Crystal record: Cd2HgMnS4 (R3m)

This crystal was built from Cd2HgZnS4 (R3m; itself made from CdS by substitution) by replacing Zn by Mn.

Our DFT code relaxed the cell in PBEsol, with our DFT code's soft PAW datasets, plane waves to 420 eV, Gaussian smearing of 0.1 eV. A copy was also relaxed with the machine-learned potential PET-OMat-S and r2SCAN (VASP).

Computing times, on virtual CPUs of a shared Intel Xeon server
Method | k-points | One run
PBEsol (our DFT code) | 11×11×11 | 2.7 min on 4 CPUs
r2SCAN (VASP) | 11×11×11 | not given
TM (VASP) | 11×11×11 | not given
HSE06 (our DFT code) | 10×10×10 | 5.3 min on 16 CPUs
PET-OMat-S | n/a | under 1 s on 1 CPU
One run is the wall time to compute the 8-atom cell from scratch, at fixed geometry with those k-points, plus any analysis of its bands, orbitals and charges, which differs between methods.

Spin-orbit coupling is left out of the properties listed below, though the crystal holds Hg. The formation energy's elemental references include antiferromagnetic fcc Mn and the S8 molecule. Bulk Cd2HgMnS4 was computed with parallel spins. At its relaxed geometry under PBEsol, the lower of two antiparallel starts ends about 125 meV per magnetic atom lower, so the moment, gap and stability given are not the ground state's.

The crystal is trigonal, R3m (No. 160, hexagonal axes), with a = 4.080 Å, c = 39.727 Å. Its sites are S 3a (0, 0, 0.8118), 3a (0, 0, 0.0580), 3a (0, 0, 0.3162), 3a (0, 0, 0.5638); Mn 3a (0, 0, 0.9987); Cd 3a (0, 0, 0.2527), 3a (0, 0, 0.5004); Hg 3a (0, 0, 0.7482).

At 0 K, PET-OMat-S finds no imaginary vibration in a supercell of 32 atoms.

Property | Method and value
Band gap (eV) | PBEsol gives 0.00, r2SCAN gives 0.47
Formation energy (eV/atom) | PBEsol gives −0.467, PET-OMat-S gives −0.487, r2SCAN gives −0.709
Spin moment per atom (μB) | PBEsol gives 0.62, r2SCAN gives 0.62
Volume per atom (Å³) | PBEsol gives 23.87, PET-OMat-S gives 25.29, r2SCAN gives 24.77

It has no band gap in PBEsol, and the states at the Fermi level are mainly S p and Mn d.